Relaxed structures: Sc5Co4Ga

Films of Sc5Co4Ga were cut with (110) or (101) faces. Each has the bulk's composition, and bare surfaces. Indices refer to the conventional cell of the ordered crystal (P4/mmm). The in-plane lattice was held at the bulk's, and all atoms relaxed.

Sc5Co4Ga (P4/mmm), spin-polarized, relaxed in PBEsol:
{"group": "P4/mmm", "cell": {"a": 3.115, "c": 15.747}, "sites": [["Co", "2h", 0.5, 0.5, 0.0966], ["Co", "2h", 0.5, 0.5, 0.2922], ["Ga", "1d", 0.5, 0.5, 0.5], ["Sc", "1a", 0, 0, 0], ["Sc", "2g", 0, 0, 0.1925], ["Sc", "2g", 0, 0, 0.3848]]}

The (110) surface of Sc5Co4Ga (P4/mmm), 8.8 Å film, spin-polarized, relaxed in PBEsol:
40
Lattice="15.7475 0 0 0 4.405 0 0 0 19.6074" pbc="T T F"
Sc 6.026 2.202 6.349
Sc 9.721 2.202 6.349
Ga 7.874 0 6.49
Sc 0 2.202 6.514
Sc 3.03 2.202 6.507
Sc 12.718 2.202 6.507
Co 1.511 0 6.767
Co 4.596 0 6.75
Co 11.151 0 6.75
Co 14.236 0 6.767
Co 1.539 2.202 8.644
Co 4.65 2.202 8.602
Ga 7.874 2.202 8.552
Co 11.097 2.202 8.602
Co 14.209 2.202 8.644
Sc 0 0 8.742
Sc 3.055 0 8.737
Sc 6.069 0 8.703
Sc 9.678 0 8.703
Sc 12.692 0 8.737
Sc 0 2.202 10.865
Sc 3.055 2.202 10.871
Sc 6.069 2.202 10.904
Sc 9.678 2.202 10.904
Sc 12.692 2.202 10.871
Co 1.539 0 10.964
Co 4.65 0 11.006
Co 11.097 0 11.006
Co 14.209 0 10.964
Ga 7.874 0 11.055
Co 1.511 2.202 12.84
Co 14.236 2.202 12.84
Co 4.596 2.202 12.857
Co 11.151 2.202 12.857
Sc 0 0 13.093
Sc 3.03 0 13.1
Sc 12.718 0 13.1
Ga 7.874 2.202 13.118
Sc 6.026 0 13.258
Sc 9.721 0 13.258

The (101) surface of Sc5Co4Ga (P4/mmm), 9.2 Å film, spin-polarized, relaxed in PBEsol:
30
Lattice="16.0526 0 0 0 3.1148 0 0 0 21.5761" pbc="T T F"
Sc 9.307 0 6.539
Ga 6.887 1.557 6.903
Co 1.445 1.557 7.021
Sc 12.451 0 7.202
Co 4.347 1.557 7.326
Sc 15.63 0 7.769
Co 10.629 1.557 8.156
Sc 2.547 0 8.539
Sc 5.499 0 8.871
Co 13.648 1.557 8.876
Sc 8.763 0 9.435
Co 0.625 1.557 9.64
Sc 11.794 0 10.107
Co 3.801 1.557 10.377
Sc 14.844 0 10.788
Ga 6.818 1.557 10.788
Co 9.834 1.557 11.199
Sc 1.841 0 11.469
Co 13.01 1.557 11.936
Sc 4.872 0 12.141
Sc 8.136 0 12.705
Co 16.04 1.557 12.7
Sc 11.088 0 13.037
Co 3.006 1.557 13.42
Sc 14.058 0 13.807
Co 9.288 1.557 14.25
Sc 1.185 0 14.374
Co 12.19 1.557 14.555
Ga 6.748 1.557 14.673
Sc 4.328 0 15.037
